Relaxed structures: Sn3Si5

One point defect at a time was put into Sn3Si5: Si vacancy (site 2 of 5); Si vacancy (site 3 of 5); Si vacancy (site 5 of 5). The perfect cell has 32 atoms. Its lattice was held, and the atoms relaxed.

A neutral Si vacancy (site 2 of 5) in Sn3Si5 (R3m), 32-atom cell, relaxed in PBE:
{"group": "R3m", "cell": {"a": 8.371, "c": 41.097}, "sites": [["Si", "3a", 0, 0, 0.1288], ["Si", "3a", 0, 0, 0.4423], ["Si", "3a", 0, 0, 0.6888], ["Si", "3a", 0, 0, 0.9358], ["Si", "9b", 0.0017, 0.5009, 0.1832], ["Si", "9b", 0.0027, 0.5014, 0.9345], ["Si", "9b", 0.1667, 0.3334, 0.0223], ["Si", "9b", 0.1671, 0.3342, 0.459], ["Si", "9b", 0.1681, 0.3362, 0.7766], ["Sn", "3a", 0, 0, 0.3782], ["Sn", "3a", 0, 0, 0.6237], ["Sn", "3a", 0, 0, 0.8719], ["Sn", "9b", 0.0233, 0.5117, 0.8701], ["Sn", "9b", 0.167, 0.3339, 0.9583], ["Sn", "9b", 0.1671, 0.3343, 0.7118]]}

A neutral Si vacancy (site 3 of 5) in Sn3Si5 (R3m), 32-atom cell, relaxed in PBE:
{"group": "R3m", "cell": {"a": 8.371, "c": 41.097}, "sites": [["Si", "3a", 0, 0, 0.1871], ["Si", "3a", 0, 0, 0.4426], ["Si", "3a", 0, 0, 0.6243], ["Si", "3a", 0, 0, 0.6813], ["Si", "9b", 0.0001, 0.5, 0.4339], ["Si", "9b", 0.1712, 0.3424, 0.2706], ["Si", "9b", 0.1743, 0.3487, 0.0168], ["Si", "9b", 0.1816, 0.3632, 0.5232], ["Si", "9b", 0.2182, 0.1091, 0.2954], ["Sn", "3a", 0, 0, 0.1233], ["Sn", "3a", 0, 0, 0.3798], ["Sn", "3a", 0, 0, 0.8931], ["Sn", "9b", 0.0001, 0.5001, 0.3698], ["Sn", "9b", 0.17, 0.3401, 0.2065], ["Sn", "9b", 0.1719, 0.3438, 0.4593]]}

A neutral Si vacancy (site 5 of 5) in Sn3Si5 (R3m), 32-atom cell, relaxed in PBE:
{"group": "R3m", "cell": {"a": 8.371, "c": 41.097}, "sites": [["Si", "3a", 0, 0, 0.1254], ["Si", "3a", 0, 0, 0.1836], ["Si", "3a", 0, 0, 0.4414], ["Si", "3a", 0, 0, 0.9359], ["Si", "9b", 0, 0.5, 0.1828], ["Si", "9b", 0.0006, 0.5003, 0.6878], ["Si", "9b", 0.0016, 0.5008, 0.4412], ["Si", "9b", 0.1667, 0.3334, 0.4585], ["Si", "9b", 0.1726, 0.3452, 0.2705], ["Sn", "3a", 0, 0, 0.3771], ["Sn", "3a", 0, 0, 0.6339], ["Sn", "3a", 0, 0, 0.8722], ["Sn", "9b", 0.0151, 0.5076, 0.3761], ["Sn", "9b", 0.168, 0.3359, 0.2062], ["Sn", "9b", 0.1682, 0.3364, 0.9575]]}
